Relaxed structures: TiWMoCo

Superlattices of TiWMoCo and TiTaMoCo were built with (001) interfaces. Each has n planes of W and then n of Ta, and n was varied. Indices refer to the conventional cell of the ordered crystal (Imm2). Each stands free: its atoms and lattice relaxed, so the two kinds of layer share one in-plane lattice. The two pure crystals are given unstrained, in the same structure.

Ti2TaWMo2Co2 (Pmm2), 1 + 1 superlattice, spin-polarized, relaxed in r2SCAN (doubtful):
{"group": "Pmm2", "cell": {"a": 3.145, "b": 4.319, "c": 8.853}, "sites": [["Co", "1b", 0, 0.5, 0.5053], ["Co", "1c", 0.5, 0, 0.9977], ["Mo", "1a", 0, 0, 0.2412], ["Mo", "1d", 0.5, 0.5, 0.7463], ["Ta", "1d", 0.5, 0.5, 0.2604], ["Ti", "1b", 0, 0.5, 0.9932], ["Ti", "1c", 0.5, 0, 0.4994], ["W", "1a", 0, 0, 0.7565]]}

Ti2TaWMo2Co2 (Pmm2), 2 + 2 superlattice, spin-polarized, relaxed in PBEsol:
{"group": "Pmm2", "cell": {"a": 3.155, "b": 4.263, "c": 17.236}, "sites": [["Co", "1b", 0, 0.5, 0.2511], ["Co", "1b", 0, 0.5, 0.7494], ["Co", "1c", 0.5, 0, 0.5033], ["Co", "1c", 0.5, 0, 0.9973], ["Mo", "1a", 0, 0, 0.1221], ["Mo", "1a", 0, 0, 0.6267], ["Mo", "1d", 0.5, 0.5, 0.3755], ["Mo", "1d", 0.5, 0.5, 0.8732], ["Ta", "1a", 0, 0, 0.38], ["Ta", "1d", 0.5, 0.5, 0.1266], ["Ti", "1b", 0, 0.5, 0.5014], ["Ti", "1b", 0, 0.5, 0.9948], ["Ti", "1c", 0.5, 0, 0.2473], ["Ti", "1c", 0.5, 0, 0.749], ["W", "1a", 0, 0, 0.8746], ["W", "1d", 0.5, 0.5, 0.6278]]}

Ti2TaWMo2Co2 (Pmm2), 2 + 2 superlattice, spin-polarized, relaxed in r2SCAN (doubtful):
{"group": "Pmm2", "cell": {"a": 3.139, "b": 4.323, "c": 17.734}, "sites": [["Co", "1b", 0, 0.5, 0.2516], ["Co", "1b", 0, 0.5, 0.7499], ["Co", "1c", 0.5, 0, 0.5044], ["Co", "1c", 0.5, 0, 0.9972], ["Mo", "1a", 0, 0, 0.1184], ["Mo", "1a", 0, 0, 0.625], ["Mo", "1d", 0.5, 0.5, 0.3726], ["Mo", "1d", 0.5, 0.5, 0.8711], ["Ta", "1a", 0, 0, 0.3821], ["Ta", "1d", 0.5, 0.5, 0.1282], ["Ti", "1b", 0, 0.5, 0.5019], ["Ti", "1b", 0, 0.5, 0.9945], ["Ti", "1c", 0.5, 0, 0.2473], ["Ti", "1c", 0.5, 0, 0.7493], ["W", "1a", 0, 0, 0.8762], ["W", "1d", 0.5, 0.5, 0.6304]]}

TiTaMoCo (Imm2), spin-polarized, relaxed in PBEsol:
{"group": "Imm2", "cell": {"a": 3.179, "b": 4.276, "c": 8.656}, "sites": [["Co", "2b", 0, 0.5, 0.5016], ["Mo", "2a", 0, 0, 0.2477], ["Ta", "2a", 0, 0, 0.7564], ["Ti", "2b", 0, 0.5, 0.9943]]}
